In2Ga2AlN5 (I-4m2)

The starting structure is that of GaN (F-43m), with 2/5 of the Ga replaced by In and 1/5 of the Ga replaced by Al in one ordered arrangement.

How was it computed?
Structure relaxed by PBEsol in a DFT program. Also run on that structure: the hybrid HSE06. Relaxed separately: the machine-learned potential PET-OMAD-S.

Computing times, on virtual CPUs of a shared Intel Xeon (Granite Rapids) server
Method | k-points | One run
PBEsol | 11×11×11 | 3.2 min on 1 CPU
r2SCAN | 11×11×11 | 2 min on 2 CPUs
HSE06 | 6×6×6 | 5 min on 2 CPUs
PET-OMAD-S | n/a | under 1 s on 1 CPU
One run is the wall time to compute the 10-atom cell from scratch, at fixed geometry with those k-points, plus any analysis of its bands, orbitals and charges, which differs between methods.

Where are the atoms?
data_In2Ga2AlN5
_symmetry_space_group_name_H-M 'I-4m2'
_symmetry_Int_Tables_number 119
_cell_length_a 3.288
_cell_length_b 3.288
_cell_length_c 23.482
_cell_angle_alpha 90
_cell_angle_beta 90
_cell_angle_gamma 90
loop_
_atom_site_label
_atom_site_fract_x
_atom_site_fract_y
_atom_site_fract_z
N1 0 0.5 0.1583
N2 0.5 0 0.25
N3 0.5 0 0.0422
Al1 0 0 0
Ga1 0 0 0.2039
In1 0 0 0.3996

Al has 4 N at 1.92 Å; In has 4 N at 2.13 to 2.14 Å; Ga has 4 N at 1.96 to 1.97 Å.

What is known of its stability?
At 0 K, PET-OMAD-S finds no imaginary vibration at the zone centre.

What does the calculation predict?
Band gap (eV): PBEsol gives 0.83, HSE06 gives 1.98
Formation energy (eV/atom): PBEsol gives −0.473, PET-OMAD-S gives −0.499
Volume per atom (Å³): PBEsol gives 12.69, PET-OMAD-S gives 12.72
Bulk modulus (GPa): PET-OMAD-S gives 161
Harmonic-mean electron mass (m_e): PBEsol gives 0.112
Harmonic-mean hole mass (m_e): PBEsol gives 0.26

In PBEsol the gap is direct; the valence edge is mainly N p; the conduction edge is mainly N s and In s.